Relaxed structures: TaNbN2

In TaNbN2, every Nb atom was replaced by Ti, V, Mo or Hf. Each began in the structure of TaNbN2, and the atoms and the lattice relaxed within its symmetry.

TaTiN2 (P4/mmm), unstable to distortion according to a learned potential, relaxed in LDA (GPAW):
{"group": "P4/mmm", "cell": {"a": 3.021, "c": 4.259}, "sites": [["N", "1a", 0, 0, 0], ["N", "1d", 0.5, 0.5, 0.5], ["Ta", "1b", 0, 0, 0.5], ["Ti", "1c", 0.5, 0.5, 0]]}

TaVN2 (P4/mmm), unstable to distortion according to a learned potential, relaxed in LDA (GPAW):
{"group": "P4/mmm", "cell": {"a": 2.987, "c": 4.208}, "sites": [["N", "1a", 0, 0, 0], ["N", "1d", 0.5, 0.5, 0.5], ["Ta", "1b", 0, 0, 0.5], ["V", "1c", 0.5, 0.5, 0]]}

TaMoN2 (P4/mmm), unstable to distortion according to a learned potential, relaxed in LDA (GPAW):
{"group": "P4/mmm", "cell": {"a": 3.044, "c": 4.294}, "sites": [["Mo", "1c", 0.5, 0.5, 0], ["N", "1a", 0, 0, 0], ["N", "1d", 0.5, 0.5, 0.5], ["Ta", "1b", 0, 0, 0.5]]}

TaHfN2 (P4/mmm), unstable to distortion according to a learned potential, relaxed in LDA (GPAW):
{"group": "P4/mmm", "cell": {"a": 3.114, "c": 4.398}, "sites": [["Hf", "1c", 0.5, 0.5, 0], ["N", "1a", 0, 0, 0], ["N", "1d", 0.5, 0.5, 0.5], ["Ta", "1b", 0, 0, 0.5]]}

TaVN2 (P4/mmm), held on the lattice of TaNbN2, relaxed in LDA (GPAW):
{"group": "P4/mmm", "cell": {"a": 3.071, "c": 4.334}, "sites": [["N", "1a", 0, 0, 0], ["N", "1d", 0.5, 0.5, 0.5], ["Ta", "1b", 0, 0, 0.5], ["V", "1c", 0.5, 0.5, 0]]}
